Relaxed structures: GaSe

In GaSe, one Ga atom in 16 was replaced by Li, Pt or Au. All runs used one cell of 32 atoms, in which the atoms and the lattice relaxed.

GaSe (P63/mmc), relaxed in rVV10:
{"group": "P6_3/mmc", "cell": {"a": 3.842, "c": 16.197}, "sites": [["Ga", "4f", "1/3", "2/3", 0.1736], ["Se", "4f", "1/3", "2/3", 0.6007]]}

Li substituting for Ga in GaSe (P63/mmc), 1 in 16, relaxed in rVV10:
{"group": "P3m1", "cell": {"a": 7.749, "c": 15.864}, "sites": [["Ga", "1a", 0, 0, 0.3438], ["Ga", "1c", "2/3", "1/3", 0.6723], ["Ga", "1c", "2/3", "1/3", 0.8293], ["Ga", "3d", 0.0089, 0.5044, 0.1655], ["Ga", "3d", 0.1671, 0.3341, 0.8302], ["Ga", "3d", 0.1671, 0.3343, 0.6738], ["Ga", "3d", 0.5026, 0.0052, 0.322], ["Li", "1a", 0, 0, 0.1589], ["Se", "1a", 0, 0, 0.6013], ["Se", "1a", 0, 0, 0.9024], ["Se", "1c", "2/3", "1/3", 0.1006], ["Se", "1c", "2/3", "1/3", 0.4], ["Se", "3d", 0.0011, 0.5005, 0.5994], ["Se", "3d", 0.1653, 0.3306, 0.1025], ["Se", "3d", 0.1711, 0.3423, 0.4008], ["Se", "3d", 0.5004, 0.0008, 0.9029]]}

Pt substituting for Ga in GaSe (P63/mmc), 1 in 16, spin-polarized, relaxed in rVV10:
{"group": "P3m1", "cell": {"a": 7.734, "c": 15.915}, "sites": [["Ga", "1a", 0, 0, 0.3153], ["Ga", "1c", "2/3", "1/3", 0.672], ["Ga", "1c", "2/3", "1/3", 0.8284], ["Ga", "3d", 0.1671, 0.3341, 0.6727], ["Ga", "3d", 0.1671, 0.3342, 0.8283], ["Ga", "3d", 0.5008, 0.0017, 0.3289], ["Ga", "3d", 0.5009, 0.0017, 0.1745], ["Pt", "1a", 0, 0, 0.161], ["Se", "1a", 0, 0, 0.6001], ["Se", "1a", 0, 0, 0.9007], ["Se", "1c", "2/3", "1/3", 0.1007], ["Se", "1c", "2/3", "1/3", 0.4036], ["Se", "3d", 0.0004, 0.5002, 0.5988], ["Se", "3d", 0.1633, 0.3265, 0.3975], ["Se", "3d", 0.1718, 0.3436, 0.1035], ["Se", "3d", 0.5001, 0.0002, 0.9019]]}

Au substituting for Ga in GaSe (P63/mmc), 1 in 16, relaxed in rVV10:
{"group": "P3m1", "cell": {"a": 7.769, "c": 15.84}, "sites": [["Au", "1a", 0, 0, 0.1731], ["Ga", "1a", 0, 0, 0.3294], ["Ga", "1c", "2/3", "1/3", 0.6721], ["Ga", "1c", "2/3", "1/3", 0.8294], ["Ga", "3d", 0.0059, 0.503, 0.169], ["Ga", "3d", 0.1668, 0.3337, 0.8293], ["Ga", "3d", 0.167, 0.3341, 0.6727], ["Ga", "3d", 0.5004, 0.0008, 0.3251], ["Se", "1a", 0, 0, 0.6002], ["Se", "1a", 0, 0, 0.9017], ["Se", "1c", "2/3", "1/3", 0.1017], ["Se", "1c", "2/3", "1/3", 0.3993], ["Se", "3d", 0.0003, 0.5001, 0.599], ["Se", "3d", 0.1674, 0.3348, 0.3997], ["Se", "3d", 0.1715, 0.3429, 0.1004], ["Se", "3d", 0.5001, 0.0001, 0.9024]]}
